Relaxed structures from a DFT study of Ag on Si's site in SiO2 (P3221)

They can include metastable forms and reference structures, such as a clean host or a free molecule. Learned potentials proposed many of the starting structures, and made any amorphous part.

A periodic cell (AgO108Si53, charge -2, atomic moments summing to 0.9 μB), relaxed in r2SCAN:
162
Lattice="7.3794 -4.2605 -10.8317 0 8.521 -10.8317 7.3794 4.2605 10.8317" pbc="T T T"
O 5.775 3.524 -16.98
Si 6.29 2.129 -16.354
O 7.704 2.38 -15.65
O 7.75 6.102 -15.107
Si 8.744 1.956 -14.49
Si 6.303 6.283 -14.445
Si 11.13 6.348 -14.446
O 8.16 0.622 -13.781
O 5.798 4.879 -13.826
O 10.633 4.985 -13.755
O 8.785 3.132 -13.366
O 6.327 7.384 -13.259
O 11.259 7.429 -13.232
Si 4.859 4.253 -12.67
Si 9.678 4.281 -12.677
Si 7.215 0.003 -12.64
O 3.883 5.363 -12.05
O 6.256 1.125 -11.977
O 8.698 5.385 -12.009
O 8.155 -0.617 -11.495
O 10.586 3.642 -11.491
O 5.791 3.659 -11.489
O 3.25 7.805 -11.522
O 8.18 7.918 -11.466
O 13.173 7.905 -11.452
Si 8.677 6.511 -10.85
Si 6.237 2.26 -10.825
Si 3.748 6.44 -10.834
O 7.709 2.427 -10.2
O 5.209 6.674 -10.189
O 10.153 6.721 -10.237
O 10.166 1.753 -9.673
O 2.749 5.801 -9.748
O 7.691 6.024 -9.671
O 12.627 6.005 -9.71
O 7.701 -2.376 -9.629
O 5.215 1.852 -9.648
Si 11.18 6.282 -9.074
Si 8.717 1.993 -9.017
Si 3.773 2.088 -8.965
Si 1.301 5.955 -9.03
Si 6.228 6.249 -9.018
Si 6.289 -2.126 -8.922
O 3.152 8.928 -8.81
O 10.678 4.927 -8.368
O 8.195 9.165 -8.366
O 8.23 0.653 -8.275
O 5.771 4.872 -8.317
O 13.155 9.258 -8.298
O 11.258 7.459 -7.972
O 8.769 3.184 -7.928
O 6.319 7.401 -7.897
O 6.291 -0.992 -7.767
O 3.826 3.227 -7.82
O 1.282 6.593 -7.596
Si 9.736 4.267 -7.241
Si 4.741 4.395 -7.153
Ag 1.64 8.52 -7.222
Si 7.244 8.522 -7.223
Si 12.211 8.521 -7.223
Si 7.223 0.153 -7.105
O 8.655 -2.335 -6.849
O 6.253 1.385 -6.67
O 13.671 5.254 -6.675
O 11.205 1.036 -6.625
O 3.87 5.617 -6.619
O 8.813 5.379 -6.539
O 6.319 9.644 -6.549
O 11.258 9.584 -6.474
O 0.854 3.609 -6.177
O 3.298 -0.667 -6.078
O 10.68 3.569 -6.138
O 8.194 7.878 -6.081
O 5.603 3.777 -5.92
O 8.005 -0.216 -5.73
O 3.157 8.118 -5.637
Si 11.153 2.175 -5.48
Si 3.803 -2.02 -5.372
Si 8.682 -1.691 -5.417
Si 1.34 2.27 -5.433
Si 6.181 2.372 -5.389
Si 8.713 6.517 -5.398
Si 3.727 6.689 -5.375
O 12.596 2.41 -4.799
O 2.791 2.509 -4.779
O 5.254 6.762 -4.76
O 10.171 6.773 -4.756
O 5.251 -1.743 -4.738
O 10.134 -1.539 -4.705
O 7.641 2.588 -4.729
O 12.623 5.92 -4.368
O 10.114 1.752 -4.319
O 5.215 10.374 -4.254
O 5.221 1.743 -4.242
O 2.824 5.883 -4.233
O 7.713 6.014 -4.239
O 10.157 10.323 -4.207
Si 11.217 6.222 -3.652
Si 3.764 1.995 -3.595
Si 8.683 2.015 -3.631
Si 13.62 2.003 -3.622
Si 6.233 6.244 -3.619
Si 8.679 10.535 -3.597
O 3.206 0.623 -2.957
O 8.189 0.639 -2.958
O 13.177 0.605 -2.954
O 5.736 4.852 -2.968
O 10.673 4.857 -2.986
O 8.184 9.129 -2.978
O 13.637 3.14 -2.474
O 11.359 7.329 -2.487
O 3.845 3.106 -2.428
O 8.819 3.108 -2.443
O 6.32 7.343 -2.428
O 8.698 11.663 -2.439
Si 2.297 -0.014 -1.77
Si 7.248 0.026 -1.8
Si 12.238 0.013 -1.777
Si 4.783 4.262 -1.808
Si 9.74 4.263 -1.806
Si 7.25 8.5 -1.813
O 6.316 1.182 -1.187
O 3.845 5.42 -1.191
O 8.818 5.417 -1.17
O 6.33 9.663 -1.187
O 1.404 1.137 -1.084
O 11.362 1.203 -1.132
O 8.189 7.886 -0.653
O 5.73 3.671 -0.643
O 10.671 3.67 -0.624
Si 1.362 2.31 0.043
Si 6.228 2.279 0.006
Si 11.216 2.304 0.038
Si 3.763 6.529 -0.022
Si 8.681 6.509 0.019
Si 6.301 10.764 0
O 7.708 2.507 0.625
O 2.821 2.642 0.619
O 5.219 6.781 0.628
O 10.111 6.771 0.708
O 7.746 10.949 0.667
O 12.619 2.606 0.76
O 10.168 1.745 1.135
O 5.25 1.76 1.147
O 7.638 5.937 1.116
Si 3.723 1.835 1.761
Si 8.712 2.004 1.781
Si 6.178 6.152 1.775
O 7.999 8.741 2.113
O 5.6 4.746 2.305
O 10.683 4.953 2.525
O 8.815 3.142 2.921
O 3.867 2.907 3.006
O 6.249 7.14 3.056
Si 4.74 4.128 3.539
Si 7.221 8.37 3.489
Si 9.737 4.254 3.626
O 8.769 5.337 4.312
O 5.771 3.651 4.702
Si 6.231 2.275 5.403
O 7.695 2.499 6.053
O 7.713 6.099 6.583

A periodic cell (AgO108Si53, atomic moments summing to 0.9 μB), relaxed in r2SCAN:
162
Lattice="7.3794 -4.2605 -10.8317 0 8.521 -10.8317 7.3794 4.2605 10.8317" pbc="T T T"
O 5.764 3.58 -16.951
Si 6.249 2.175 -16.321
O 7.695 2.43 -15.655
O 7.733 6.07 -15.158
Si 8.68 1.96 -14.461
Si 6.28 6.258 -14.473
Si 11.155 6.321 -14.4
O 5.795 4.845 -13.863
O 8.107 0.611 -13.796
O 10.602 4.924 -13.819
O 8.756 3.121 -13.337
O 6.333 7.351 -13.283
O 11.267 7.363 -13.168
Si 4.832 4.259 -12.702
Si 9.672 4.271 -12.671
Si 7.164 0.001 -12.638
O 3.893 5.427 -12.113
O 6.232 1.148 -11.994
O 8.729 5.407 -12.017
O 8.103 -0.61 -11.477
O 10.603 3.648 -11.504
O 5.728 3.668 -11.493
O 3.216 7.86 -11.451
O 8.175 7.92 -11.477
O 13.168 7.937 -11.411
Si 3.772 6.461 -10.875
Si 8.678 -1.959 -10.815
Si 6.206 2.277 -10.834
Si 11.132 2.273 -10.848
Si 8.688 6.525 -10.849
O 7.679 2.473 -10.212
O 5.211 6.712 -10.196
O 10.155 6.752 -10.221
O 2.773 5.809 -9.78
O 5.203 1.824 -9.654
O 10.136 1.769 -9.681
O 7.692 6.03 -9.677
O 12.617 6.011 -9.676
O 7.693 -2.433 -9.621
Si 1.339 5.96 -9.07
Si 11.155 6.269 -9.05
Si 6.249 -2.176 -8.954
Si 3.755 2.048 -8.983
Si 8.681 2.005 -9.037
Si 6.232 6.255 -9.032
O 3.123 8.991 -8.695
O 8.175 0.635 -8.352
O 5.742 4.872 -8.36
O 10.624 4.903 -8.387
O 8.171 9.149 -8.374
O 13.142 9.201 -8.325
O 8.74 3.142 -7.893
O 6.293 7.391 -7.886
O 11.237 7.414 -7.913
O 6.308 -1.072 -7.769
O 3.815 3.186 -7.832
O 1.456 6.679 -7.627
Si 7.2 0.133 -7.165
Si 4.753 4.338 -7.197
Si 9.692 4.261 -7.236
Ag 1.79 8.518 -7.221
Si 7.229 8.521 -7.221
Si 12.176 8.521 -7.222
O 8.83 -2.426 -6.816
O 6.241 1.33 -6.656
O 13.686 5.332 -6.674
O 11.195 1.074 -6.61
O 8.756 5.382 -6.56
O 3.854 5.554 -6.633
O 6.294 9.651 -6.557
O 11.238 9.628 -6.529
O 3.245 -0.644 -6.056
O 0.795 3.624 -6.092
O 10.647 3.603 -6.111
O 8.169 7.892 -6.068
O 5.617 3.752 -5.958
O 8.061 -0.295 -5.849
O 3.125 8.05 -5.748
Si 11.135 2.212 -5.459
Si 3.778 -2.009 -5.392
Si 8.722 -1.702 -5.375
Si 1.302 2.255 -5.406
Si 6.181 2.349 -5.396
Si 8.678 6.514 -5.411
Si 3.715 6.562 -5.381
O 5.24 -1.751 -4.767
O 12.583 2.436 -4.789
O 2.757 2.491 -4.761
O 10.141 6.746 -4.776
O 10.159 -1.556 -4.671
O 7.639 2.571 -4.742
O 5.182 6.801 -4.737
O 5.207 1.748 -4.253
O 10.104 1.756 -4.304
O 7.657 6.036 -4.255
O 12.605 5.953 -4.337
O 2.763 5.908 -4.239
O 5.218 10.331 -4.241
O 10.157 10.289 -4.221
Si 3.754 1.987 -3.594
Si 8.669 2.017 -3.623
Si 13.586 1.986 -3.609
Si 11.173 6.228 -3.647
Si 6.204 6.274 -3.6
Si 8.69 10.517 -3.593
O 8.158 0.628 -2.984
O 5.693 4.882 -2.966
O 10.65 4.857 -2.982
O 8.178 9.123 -2.962
O 3.227 0.612 -2.938
O 13.11 0.595 -2.947
O 13.61 3.117 -2.452
O 11.291 7.357 -2.498
O 3.823 3.111 -2.438
O 8.786 3.105 -2.432
O 6.285 7.383 -2.425
O 8.729 11.637 -2.427
Si 2.291 -0.009 -1.772
Si 7.236 0.003 -1.814
Si 4.756 4.261 -1.805
Si 9.715 4.262 -1.804
Si 7.236 8.52 -1.795
Si 12.209 0.006 -1.742
O 6.284 1.141 -1.186
O 3.822 5.41 -1.173
O 8.784 5.419 -1.177
O 6.333 9.694 -1.161
O 1.375 1.143 -1.11
O 11.291 1.17 -1.115
O 5.691 3.64 -0.641
O 10.648 3.668 -0.626
O 8.154 7.895 -0.622
Si 6.203 2.248 -0.01
Si 11.172 2.296 0.036
Si 8.666 6.505 0.015
Si 6.276 10.785 0.031
O 7.656 2.484 0.645
O 2.761 2.612 0.628
O 5.206 6.772 0.643
O 12.605 2.57 0.726
O 10.103 6.765 0.694
O 7.728 10.976 0.719
O 5.18 1.72 1.127
O 7.639 5.95 1.135
O 10.141 1.775 1.164
Si 3.713 1.958 1.771
Si 8.678 2.006 1.8
Si 6.179 6.171 1.787
O 8.055 8.815 2.235
O 5.617 4.766 2.348
O 10.648 4.917 2.5
O 8.755 3.139 2.949
O 3.852 2.966 3.022
O 6.238 7.189 3.048
Si 4.752 4.181 3.587
Si 9.693 4.26 3.624
Si 7.197 8.386 3.554
O 8.74 5.377 4.283
O 5.74 3.647 4.751
Si 6.234 2.266 5.422
O 7.697 2.489 6.064
O 7.679 6.049 6.602

A periodic cell (AgO108Si53, charge +2, atomic moments summing to 2.6 μB), relaxed in r2SCAN:
162
Lattice="7.3794 -4.2605 -10.8317 0 8.521 -10.8317 7.3794 4.2605 10.8317" pbc="T T T"
O 8.665 4.283 -18.728
O 5.655 3.62 -16.86
Si 6.173 2.219 -16.244
O 7.639 2.419 -15.617
O 7.601 6.351 -14.843
Si 8.636 1.917 -14.446
Si 6.053 6.322 -14.327
Si 11.1 6.327 -14.314
O 8.054 0.568 -13.791
O 10.513 4.929 -13.817
O 5.645 4.901 -13.729
O 8.729 3.07 -13.311
O 6.051 7.481 -13.174
O 11.363 7.271 -13.049
Si 9.631 4.221 -12.651
Si 7.115 -0.036 -12.634
Si 4.716 4.214 -12.58
O 6.183 1.106 -11.985
O 8.685 5.334 -11.955
O 3.78 5.361 -11.922
O 8.206 7.859 -11.607
O 8.07 -0.643 -11.478
O 10.624 3.637 -11.521
O 5.679 3.62 -11.435
O 3.239 7.896 -11.433
O 13.279 7.94 -11.424
Si 8.664 -1.982 -10.826
Si 6.198 2.222 -10.818
Si 3.8 6.53 -10.803
Si 8.701 6.499 -10.839
O 7.691 2.423 -10.243
O 5.276 6.77 -10.221
O 10.172 6.755 -10.243
O 10.169 1.772 -9.679
O 12.639 6.048 -9.668
O 7.727 -2.454 -9.595
O 5.232 1.757 -9.61
O 2.852 6.047 -9.553
O 7.713 6.12 -9.625
Si 8.699 2.005 -9.056
Si 1.344 6.069 -9.088
Si 11.164 6.279 -9.052
Si 3.75 2.016 -9.031
Si 6.237 6.309 -9.001
Si 6.272 -2.221 -8.937
O 3.409 9.024 -8.637
O 10.647 4.899 -8.408
O 8.14 9.195 -8.438
O 8.207 0.638 -8.339
O 5.706 4.94 -8.346
O 13.135 9.161 -8.322
O 3.783 3.197 -7.927
O 8.725 3.168 -7.934
O 11.208 7.417 -7.905
O 6.261 7.462 -7.865
O 1.125 7.3 -7.774
O 6.388 -1.149 -7.725
Si 9.685 4.279 -7.27
Si 7.225 0.108 -7.179
Si 4.697 4.334 -7.235
Si 12.137 8.534 -7.206
Si 7.26 8.563 -7.246
O 11.175 1.063 -6.685
O 6.239 1.258 -6.636
O 8.773 5.422 -6.6
O 13.613 5.399 -6.628
O 3.738 5.481 -6.633
Ag 3.758 9.45 -6.596
O 6.328 9.713 -6.562
O 11.198 9.688 -6.586
O 10.604 3.589 -6.125
O 8.205 7.939 -6.106
O 3.192 -0.594 -6.032
O 0.684 3.643 -5.967
O 5.58 3.709 -6.023
O 8.145 -0.334 -5.898
O 2.879 7.862 -5.754
Si 11.127 2.197 -5.525
Si 3.692 -1.992 -5.417
Si 1.258 2.265 -5.356
Si 6.112 2.321 -5.426
Si 3.638 6.502 -5.372
Si 8.682 6.545 -5.442
O 12.554 2.405 -4.818
O 5.142 6.793 -4.83
O 10.119 6.773 -4.756
O 5.132 -1.746 -4.723
O 2.71 2.521 -4.714
O 7.57 2.531 -4.724
Si 8.513 -0.946 -4.488
O 10.041 -1.386 -4.438
O 10.064 1.659 -4.407
O 4.998 10.307 -4.445
O 5.156 1.714 -4.278
O 12.553 5.955 -4.257
O 7.628 6.06 -4.322
O 10.06 10.262 -4.277
O 2.722 5.832 -4.207
Si 8.67 1.993 -3.708
Si 6.161 6.273 -3.694
Si 3.722 1.979 -3.58
Si 13.545 1.963 -3.614
Si 11.103 6.217 -3.604
Si 8.646 10.488 -3.549
O 8.163 0.343 -3.278
O 5.627 4.871 -3.104
O 13.039 0.566 -2.981
O 10.534 4.82 -3.015
O 8.133 9.078 -2.975
O 3.19 0.594 -2.945
O 6.22 7.353 -2.486
O 8.832 2.902 -2.406
O 3.873 3.056 -2.387
O 13.55 3.079 -2.447
O 11.197 7.32 -2.42
O 8.754 11.566 -2.355
Si 4.777 4.286 -1.865
Si 2.281 -0.025 -1.761
Si 7.189 -0.037 -1.831
Si 9.696 4.165 -1.803
Si 7.194 8.449 -1.821
Si 12.254 -0.007 -1.697
O 6.573 1.348 -1.373
O 8.71 5.265 -1.159
O 3.833 5.396 -1.186
O 6.297 9.628 -1.167
O 1.341 1.109 -1.108
O 11.311 1.113 -1.041
O 5.841 3.777 -0.75
O 10.681 3.618 -0.654
O 8.133 7.803 -0.678
Si 6.378 2.402 -0.137
Si 8.684 6.428 -0.032
Si 3.777 6.525 -0.033
Si 6.266 10.747 -0.01
Si 11.214 2.284 0.073
O 2.774 2.575 0.576
O 7.789 2.594 0.598
O 10.153 6.703 0.577
O 5.247 6.779 0.591
O 7.759 10.894 0.621
O 12.651 2.573 0.744
O 5.298 1.811 0.905
O 10.199 1.811 1.236
O 7.702 5.986 1.173
Si 3.849 1.947 1.592
Si 8.718 2.062 1.812
Si 6.226 6.243 1.756
O 5.665 4.838 2.333
O 10.594 4.919 2.482
O 8.209 9.067 2.538
O 3.991 2.912 2.949
O 8.713 3.155 2.999
O 6.278 7.329 2.958
Si 4.798 4.221 3.533
Si 9.65 4.304 3.635
Si 7.17 8.471 3.657
O 8.71 5.439 4.283
O 5.745 3.702 4.737
Si 6.212 2.327 5.426
O 7.575 2.543 6.212
O 7.645 5.995 6.632

A periodic cell (AgO48Si23, charge -3), relaxed in r2SCAN:
72
Lattice="-4.9196 -8.521 0 -9.8392 0 0 0 0 -10.8317" pbc="T T T"
Si -13.389 -6.263 -10.769
Si -8.417 -6.252 -10.815
Si -6.176 -1.968 -10.646
O -11.874 -6.151 -10.246
O -6.98 -5.916 -10.161
O -9.508 -1.958 -10.222
O -4.634 -1.769 -10.185
O -2.199 -2.602 -9.752
O -9.36 -6.763 -9.655
O -4.559 -6.501 -9.541
O -7.16 -2.544 -9.509
Si -10.897 -6.888 -9.111
O -11.154 -8.431 -8.989
Si -3.603 -2.23 -9.041
Si -6.019 -6.316 -8.894
Si -8.687 -2.497 -8.886
O -9.214 -4.05 -8.62
O -6.518 -7.734 -8.315
O -4.128 -3.539 -8.273
O -3.399 -1.044 -7.988
O -10.911 -5.842 -7.826
O -6.105 -5.119 -7.805
Ag -12.785 -8.277 -7.572
O -9.014 -1.728 -7.577
Si -10.049 -4.569 -7.33
Si -2.453 -0.009 -7.21
Si -5.16 -3.992 -7.094
O -4.337 -6.984 -6.582
O -11.015 -3.453 -6.628
O -6.043 -2.747 -6.599
O -8.298 -7.488 -6.421
O -9.027 -5.003 -6.133
O -1.598 -0.831 -6.135
O -4.31 -4.535 -5.826
O -6.576 -0.228 -5.573
Si -10.958 -2.247 -5.541
Si -8.542 -6.321 -5.355
Si -3.844 -6.073 -5.424
Si -6.095 -1.679 -5.334
O -12.126 -5.998 -4.89
O -9.548 -2.023 -4.816
O -4.557 -1.72 -4.745
O -7.169 -5.97 -4.578
O -9.632 -6.806 -4.273
O -2.158 -2.652 -4.329
O -7 -2.482 -4.182
O -4.602 -6.473 -4.019
Si -11.141 -6.551 -3.747
Si -8.496 -2.306 -3.644
Si -3.575 -2.3 -3.64
Si -6.088 -6.418 -3.464
O -6.479 -7.881 -2.905
O -11.663 -7.798 -2.87
O -8.938 -3.689 -2.93
O -4.21 -3.575 -2.877
O -10.968 -5.354 -2.629
O -3.383 -1.171 -2.479
O -8.596 -1.117 -2.53
O -6.09 -5.349 -2.252
Si -9.984 -4.332 -1.887
Si -7.664 -0.024 -1.787
Si -2.49 -0.042 -1.782
Si -5.077 -4.22 -1.677
O -10.927 -3.196 -1.228
O -8.31 -7.42 -1.109
O -13.529 -7.474 -1.019
O -6.025 -3.178 -0.926
O -9.073 -4.989 -0.735
O -3.993 -4.889 -0.672
O -6.705 -0.739 -0.717
O -1.575 -0.696 -0.631
Si -10.959 -2.121 -0.022

A periodic cell (AgO48Si23, charge -3), relaxed in r2SCAN:
72
Lattice="-4.9196 -8.521 0 -9.8392 0 0 0 0 -10.8317" pbc="T T T"
Si -13.371 -6.252 -10.781
Si -8.4 -6.269 -10.806
Si -6.169 -1.897 -10.608
O -11.849 -6.165 -10.266
O -9.499 -1.975 -10.212
O -4.613 -1.705 -10.171
O -6.97 -5.936 -10.135
O -2.194 -2.594 -9.763
O -9.346 -6.844 -9.673
O -4.532 -6.501 -9.548
O -7.148 -2.556 -9.505
Si -10.892 -6.953 -9.156
O -11.223 -8.488 -9.069
Si -3.59 -2.211 -9.042
Si -5.984 -6.322 -8.881
Si -8.676 -2.54 -8.888
O -9.21 -4.101 -8.658
O -6.468 -7.744 -8.297
O -4.135 -3.522 -8.292
O -3.357 -1.052 -7.964
O -10.888 -5.926 -7.851
O -6.078 -5.129 -7.79
O -9.003 -1.801 -7.563
Ag -12.768 -8.381 -7.502
Si -10.032 -4.638 -7.363
Si -2.378 -0.043 -7.191
Si -5.137 -3.989 -7.094
O -4.254 -6.931 -6.628
O -10.998 -3.53 -6.648
O -6.032 -2.756 -6.588
O -8.197 -7.543 -6.35
O -8.997 -5.071 -6.181
O -1.5 -0.891 -6.158
O -4.261 -4.496 -5.827
Si -10.893 -2.319 -5.566
O -6.53 -0.238 -5.563
Si -3.792 -6.037 -5.446
Si -8.493 -6.342 -5.341
Si -6.046 -1.688 -5.322
O -12.076 -5.972 -4.905
O -9.475 -2.149 -4.84
O -4.496 -1.733 -4.771
O -7.144 -5.934 -4.549
O -9.6 -6.812 -4.272
O -2.102 -2.674 -4.346
O -6.926 -2.477 -4.141
O -4.561 -6.431 -4.047
Si -11.104 -6.524 -3.749
Si -3.512 -2.292 -3.655
Si -8.437 -2.317 -3.635
Si -6.034 -6.369 -3.455
O -11.647 -7.757 -2.872
O -6.395 -7.839 -2.89
O -8.851 -3.671 -2.854
O -4.156 -3.535 -2.851
O -10.909 -5.324 -2.648
O -8.594 -1.071 -2.592
O -3.306 -1.131 -2.531
O -6.04 -5.299 -2.246
Si -9.943 -4.317 -1.863
Si -12.586 -8.518 -1.815
Si -2.43 -0.012 -1.799
Si -5.038 -4.167 -1.651
O -10.908 -3.18 -1.238
O -8.266 -7.39 -1.144
O -13.534 -7.45 -1.044
O -5.972 -3.128 -0.886
O -9.08 -4.996 -0.685
O -3.956 -4.86 -0.657
O -6.724 -0.733 -0.75
O -1.551 -0.682 -0.627
Si -10.946 -2.113 -0.024

A periodic cell (AgO108Si53, charge -3), relaxed in r2SCAN:
162
Lattice="7.3794 -4.2605 -10.8317 0 8.521 -10.8317 7.3794 4.2605 10.8317" pbc="T T T"
O 7.927 5.728 -17.366
O 5.733 3.519 -16.931
Si 6.318 2.141 -16.346
O 7.745 2.324 -15.648
O 7.696 6.282 -14.778
Si 11.022 6.28 -14.572
Si 8.776 1.943 -14.476
Si 6.181 6.376 -14.291
O 8.218 0.598 -13.748
O 5.647 4.991 -13.668
O 10.598 4.975 -13.732
O 11.127 7.471 -13.438
O 8.753 3.12 -13.347
O 6.112 7.52 -13.144
Si 9.649 4.266 -12.661
Si 7.255 -0.022 -12.62
Si 4.732 4.265 -12.559
O 6.288 1.096 -11.959
O 8.681 5.356 -11.963
O 3.721 5.273 -11.831
O 13.031 7.789 -11.562
O 8.189 -0.65 -11.466
O 5.726 3.616 -11.46
O 10.576 3.624 -11.489
O 3.206 7.77 -11.531
O 8.132 7.896 -11.466
Si 6.221 2.233 -10.813
Si 8.639 6.499 -10.828
Si 3.651 6.467 -10.698
O 7.688 2.437 -10.185
O 5.168 6.644 -10.165
O 10.108 6.743 -10.2
O 10.147 1.739 -9.681
O 7.65 6.003 -9.658
O 12.576 5.983 -9.715
O 7.751 -2.397 -9.578
O 5.199 1.802 -9.641
O 2.648 5.984 -9.542
Si 11.146 6.272 -9.05
Si 8.697 1.972 -9.014
Si 3.755 2.056 -8.97
Si 1.115 6.086 -8.956
Si 6.191 6.237 -8.997
Si 6.297 -2.187 -8.934
O 3.662 8.81 -8.925
O 10.642 4.891 -8.384
O 8.196 9.161 -8.407
O 13.076 9.213 -8.37
O 8.2 0.626 -8.297
O 5.721 4.867 -8.291
O 8.751 3.147 -7.906
O 6.345 7.374 -7.872
O 11.242 7.415 -7.918
O 6.224 -0.987 -7.849
O 3.799 3.184 -7.819
O 0.778 6.818 -7.628
Ag 2.034 8.724 -7.503
Si 9.71 4.25 -7.238
Si 7.262 8.52 -7.239
Si 12.22 8.503 -7.212
Si 7.188 0.096 -7.134
Si 4.685 4.372 -7.142
O 6.232 1.328 -6.66
O 11.178 1.044 -6.63
O 13.584 5.191 -6.588
O 8.8 5.396 -6.569
O 3.773 5.561 -6.601
O 6.338 9.65 -6.584
O 11.272 9.599 -6.481
O 0.844 3.62 -6.157
O 3.299 -0.652 -6.054
O 10.632 3.568 -6.107
O 8.219 7.897 -6.079
O 5.566 3.73 -5.933
O 8.01 -0.331 -5.813
O 3.298 8.139 -5.603
Si 11.119 2.166 -5.472
Si 3.788 -2.027 -5.365
Si 8.443 -1.887 -5.384
Si 1.327 2.283 -5.416
Si 6.156 2.333 -5.398
Si 8.749 6.524 -5.414
Si 3.76 6.686 -5.374
O 10.008 -1.769 -4.89
O 5.339 6.626 -4.873
O 12.553 2.42 -4.779
O 10.22 6.754 -4.793
O 5.207 -1.728 -4.683
O 2.759 2.534 -4.717
O 7.615 2.56 -4.738
O 10.079 1.705 -4.325
O 12.677 5.984 -4.285
O 5.147 10.342 -4.308
O 5.192 1.714 -4.25
O 2.881 5.908 -4.18
O 7.789 6.004 -4.225
O 10.108 10.3 -4.229
Si 6.274 6.188 -3.675
Si 3.756 1.988 -3.565
Si 8.653 1.991 -3.632
Si 13.594 2.001 -3.62
Si 11.237 6.244 -3.636
Si 8.636 10.522 -3.605
O 13.125 0.612 -2.961
O 5.758 4.81 -3.016
O 10.691 4.874 -2.97
O 8.141 9.121 -2.975
O 3.176 0.622 -2.94
O 8.117 0.642 -2.94
O 8.829 3.109 -2.474
O 13.666 3.133 -2.469
O 6.297 7.297 -2.491
O 11.272 7.361 -2.465
O 8.665 11.659 -2.461
O 3.905 3.075 -2.378
Si 12.124 -0.035 -1.866
Si 2.261 -0.035 -1.767
Si 7.185 0.062 -1.753
Si 9.76 4.241 -1.809
Si 4.832 4.272 -1.814
Si 7.201 8.454 -1.837
O 3.874 5.411 -1.189
O 6.212 9.555 -1.21
O 1.361 1.106 -1.074
O 11.266 1.132 -1.146
O 6.344 1.276 -1.113
O 8.82 5.365 -1.143
O 5.85 3.787 -0.658
O 8.141 7.831 -0.682
O 10.693 3.618 -0.644
Si 6.212 10.694 -0.059
Si 11.246 2.252 0.021
Si 6.359 2.42 0.029
Si 3.761 6.521 -0.019
Si 8.664 6.482 0.019
Si 1.388 2.265 0.068
O 7.681 10.885 0.529
O 2.876 2.525 0.608
O 7.872 2.578 0.586
O 5.208 6.787 0.645
O 12.699 2.514 0.653
O 10.1 6.757 0.699
O 7.627 5.926 1.132
O 10.256 1.757 1.209
O 5.425 2.041 1.243
Si 3.873 1.821 1.747
Si 8.776 2.01 1.799
Si 6.169 6.161 1.794
O 7.969 8.781 2.147
O 5.568 4.763 2.319
O 10.645 4.917 2.497
O 3.804 2.912 3.001
O 8.809 3.105 2.988
O 6.246 7.141 3.074
Si 4.698 4.126 3.535
Si 7.195 8.395 3.518
Si 9.733 4.247 3.643
O 8.792 5.358 4.32
O 5.731 3.639 4.691
Si 6.188 2.256 5.382
O 7.639 2.489 6.059
O 7.674 6.074 6.564

A periodic cell (AgO48Si23, charge -3), relaxed in r2SCAN:
72
Lattice="-4.9196 -8.521 0 -9.8392 0 0 0 0 -10.8317" pbc="T T T"
Si -3.627 -6.216 -10.825
Si -6.236 -1.602 -10.437
O -11.946 -6.172 -10.284
O -9.546 -1.928 -10.218
O -7.06 -5.986 -10.116
O -4.622 -1.485 -10.127
O -9.442 -6.94 -9.769
O -2.244 -2.503 -9.8
O -4.601 -6.605 -9.599
O -7.212 -2.457 -9.434
Si -10.975 -6.991 -9.231
O -6.442 -0.024 -9.22
Si -3.632 -2.14 -9.059
Si -6.041 -6.401 -8.911
Si -8.755 -2.518 -8.887
O -9.273 -4.095 -8.688
O -4.239 -3.494 -8.439
O -6.49 -7.818 -8.29
O -10.902 -6.002 -7.904
O -3.381 -1.101 -7.861
O -6.059 -5.214 -7.816
O -9.138 -1.797 -7.562
Ag -12.825 -8.398 -7.488
Si -10.067 -4.692 -7.402
Si -5.134 -4.025 -7.19
Si -2.37 -0.086 -7.133
O -11.031 -3.597 -6.667
O -6.058 -2.864 -6.582
O -4.321 -7.11 -6.362
O -8.129 -7.543 -6.286
O -8.994 -5.104 -6.252
O -1.51 -0.945 -6.101
O -4.13 -4.538 -6.037
O -6.421 -0.288 -5.721
Si -10.905 -2.397 -5.57
Si -3.772 -6.015 -5.407
Si -6.017 -1.739 -5.367
Si -8.453 -6.305 -5.335
O -12.032 -5.967 -4.939
O -9.479 -2.259 -4.855
O -4.478 -1.816 -4.809
O -7.131 -5.808 -4.548
O -9.565 -6.754 -4.262
O -2.108 -2.775 -4.343
O -6.933 -2.417 -4.148
O -4.533 -6.08 -3.951
Si -11.074 -6.468 -3.755
Si -3.478 -2.26 -3.657
Si -8.446 -2.296 -3.637
Si -6.025 -6.133 -3.404
O -11.648 -7.726 -2.937
O -6.296 -7.624 -2.841
O -8.819 -3.616 -2.777
O -10.91 -5.272 -2.651
O -4.154 -3.352 -2.686
O -8.633 -0.995 -2.67
O -3.186 -0.969 -2.72
O -6.128 -5.052 -2.209
Si -12.631 -8.438 -1.883
Si -7.297 -8.416 -1.869
Si -9.958 -4.264 -1.845
Si -5.113 -3.965 -1.529
O -13.587 -7.331 -1.17
O -8.295 -7.336 -1.223
O -10.941 -3.127 -1.25
O -6.813 -0.61 -0.769
O -5.993 -2.925 -0.73
O -1.556 -0.61 -0.679
O -9.154 -4.973 -0.644
O -4.071 -4.78 -0.568
Si -10.984 -2.041 -0.054
Si -8.471 -6.279 -0.008
